Ba2Ir2Al7Sn (P2/m)

Ba2Ir2Al7Sn was modelled from BaIrIn4 (Pmma) by replacing 87.5% of the In by Al in an ordered pattern, then replacing In by Sn.

How was it computed?
Our DFT code relaxed the cell in r2SCAN, with our DFT code's soft PAW datasets, plane waves to 500 eV, Gaussian smearing of 0.1 eV. A copy was also relaxed with the hybrid HSE06 (our DFT code), PBEsol (our DFT code) and the machine-learned potential MACE-MPA-0.

Computing times, on virtual CPUs of a shared Intel Xeon server
Method | k-points | One run
r2SCAN (our DFT code) | 4×7×4 | 3 min on 1 CPU
r2SCAN (VASP) | 4×7×4 | not given
PBEsol (our DFT code) | 4×7×4 | 2.1 min on 1 CPU
HSE06 (our DFT code) | 4×7×4 | 2.1 min on 4 CPUs
MACE-MPA-0 | n/a | under 1 s on 1 CPU
One run is the wall time to compute the 12-atom cell from scratch, at fixed geometry with those k-points, plus any analysis of its bands, orbitals and charges, which differs between methods.

HSE06 tends to make a metal's bands too wide and its moments too large, so a GGA is often nearer to measurement. The density of states is a broadened average over interpolated bands, and can be 20% or more from the value at the Fermi level itself.

Where are the atoms?
Monoclinic, P2/m (No. 10), with a = 7.822 Å, b = 4.173 Å, c = 8.162 Å, β = 93.7°
Al 1a (0, 0, 0), 2n (0.042, 1/2, 0.767), 2n (0.256, 1/2, 0.072), 2n (0.290, 1/2, 0.414)
Sn 1c (0, 0, 1/2)
Ba 2m (0.607, 0, 0.241)
Ir 2m (0.177, 0, 0.248)

What is known of its stability?
At 0 K, PBEsol finds no imaginary vibration at the zone centre.

What does the calculation predict?
Property | r2SCAN | HSE06 | PBEsol | MACE-MPA-0
Formation energy (eV/atom) | −0.500 | −0.544 | −0.456 | −0.418
Volume per atom (Å³) | 22.16 | 21.78 | 21.33 | 22.41
Bulk modulus (GPa) | n/a | n/a | 65 | 62
Density of states within 0.4 eV of E_F (states/eV per atom) | 0.25 | 0.19 | 0.28 | n/a
Shear modulus (GPa) | n/a | n/a | 39 | 26
Debye temperature from elasticity (K) | n/a | n/a | 296 | 246
Highest phonon at Γ (cm⁻¹) | n/a | n/a | 470 | 439

It has no band gap in r2SCAN. It has none in HSE06 either.